CoPtPdCu (F-43m)

This crystal was modelled from FePtPdCu (F-43m) by replacing Fe by Co.

How was it computed?
Our DFT code relaxed the cell in r2SCAN, with our DFT code's soft PAW datasets, plane waves to 500 eV, Gaussian smearing of 0.1 eV. That geometry also served for the hybrid HSE06 (our DFT code). A copy was also relaxed with PBEsol (our DFT code).

Computing times, on virtual CPUs of a shared AMD EPYC server
Method | k-points | One run
r2SCAN (our DFT code) | 11×11×11 | 63 s on 1 CPU
r2SCAN (GPAW) | 11×11×11 | not given
PBEsol (our DFT code) | 11×11×11 | 42 s on 1 CPU
SCAN+rVV10 (VASP) | 11×11×11 | not given
r2SCAN+rVV10 (our DFT code) | 11×11×11 | 45 s on 1 CPU
HSE06 (our DFT code) | 9×9×9 | 49 s on 8 CPUs
HSE12s (our DFT code) | 9×9×9 | 1.7 min on 8 CPUs
RPA@PBEsol (VASP) | n/a | not given
One run is the wall time to compute the 4-atom cell from scratch, at fixed geometry with those k-points, plus any analysis of its bands, orbitals and charges, which differs between methods. The RPA's time for a cell covers about twenty starts of its program, on the primitive cell and several k-meshes, which count as one run.

A machine-learned potential finds that this structure, once disturbed, distorts and gains at least 47 meV per atom. r2SCAN tends to overstate a metal's moments. HSE06 tends to make a metal's bands too wide and its moments too large, so a GGA is often nearer to measurement. The density of states is a broadened average over interpolated bands, and can be 20% or more from the value at the Fermi level itself. Bulk CoPtPdCu was computed with parallel spins. At its relaxed geometry under PBEsol, the lower of two antiparallel starts ends about 70 meV per magnetic atom higher, and no other order was tried.

Where are the atoms?
The crystal is cubic (F-43m). Its primitive cell in extended XYZ format, in Å:
4
Lattice="0 2.9987 2.9987 2.9987 0 2.9987 2.9987 2.9987 0" pbc="T T T"
Co 0 0 0
Cu 2.999 2.999 2.999
Pd 4.498 4.498 4.498
Pt 1.499 1.499 1.499

What is known of its stability?
At 0 K, PBEsol finds no imaginary vibration at the zone centre, though the machine-learned potential MACE-MPA-0 finds it unstable against strain. The RPA's numerical error is about 5 meV per atom in a crystal with a clear gap and 15 in one without (40 in a magnetic metal), or at times three times that, so it doesn't resolve smaller differences. Its formation energies count from magnetic elements whose own energies can be 0.1 to 0.2 eV per atom off. In RPA@PBEsol (VASP), at the r2SCAN geometry and so with some strain energy, this crystal's formation energy from the elements is −0.109 eV/atom.

What does the calculation predict?
Method | Formation energy (eV/atom) | Spin moment per atom (μB) | Volume per atom (Å³) | Density of states at E_F (states/eV per atom)
r2SCAN | −0.110 | 0.66 | 13.48 | 0.68
HSE06 | n/a | 0.65 | n/a | 0.47
PBEsol | 0.026 | 0.64 | 13.05 | 1.49

It has no band gap in r2SCAN. It has none in HSE06 or HSE12s either. In GPAW, r2SCAN gives a formation energy of −0.013 eV/atom and a density of states at E_F of 1.38 states/eV per atom. PBEsol+DMFT in the program w2dynamics has no result, as its Monte Carlo chains stayed in different states.